Relaxed structures: LaNiAlSb

Films of LaNiAlSb with (100) faces were cut to different thicknesses. Each has the bulk's composition, and bare surfaces. Indices refer to the conventional cell of the ordered crystal (Pmn21). The in-plane lattice was held at the bulk's, and all atoms relaxed.

The (100) surface of LaNiAlSb (Pmn21), 4.2 Å film, relaxed in PBE (VASP):
8
Lattice="6.2197 0 0 0 6.8624 0 0 0 15.1147" pbc="T T F"
Sb 2.11 3.592 5.924
Al 4.282 0.327 6.335
La 5.221 4.206 7.263
Ni 2.718 5.6 7.449
Ni 3.502 2.169 7.666
La 0.999 0.775 7.852
Al 1.938 3.759 8.779
Sb 4.11 0.161 9.191

The (100) surface of LaNiAlSb (Pmn21), 6.3 Å film, relaxed in PBE (VASP):
12
Lattice="6.2197 0 0 0 6.8624 0 0 0 17.2294" pbc="T T F"
Al 4.083 0.848 6.143
Sb 2.248 2.935 6.284
Ni 2.869 5.514 6.594
La 5.314 4.173 6.655
La 0.874 0.949 8.615
Ni 3.798 2.314 8.615
Al 1.914 4.435 8.615
Sb 4.009 6.537 8.615
La 5.314 4.173 10.575
Ni 2.869 5.514 10.636
Sb 2.248 2.935 10.946
Al 4.083 0.848 11.087

The (100) surface of LaNiAlSb (Pmn21), 8.5 Å film, relaxed in PBE (VASP):
16
Lattice="6.2197 0 0 0 6.8624 0 0 0 19.344" pbc="T T F"
Sb 2.184 2.952 6.343
Al 3.979 0.769 6.376
La 5.179 4.171 6.686
Ni 2.735 5.517 6.667
La 0.693 0.931 8.475
Ni 3.903 2.108 8.476
Al 1.52 4.68 8.581
Sb 3.821 6.322 8.863
Sb 2.398 2.89 10.481
Al 4.7 1.249 10.763
La 5.527 4.362 10.869
Ni 2.316 5.54 10.868
La 1.041 0.74 12.658
Ni 3.485 2.086 12.677
Al 2.241 4.2 12.968
Sb 4.036 6.383 13.001
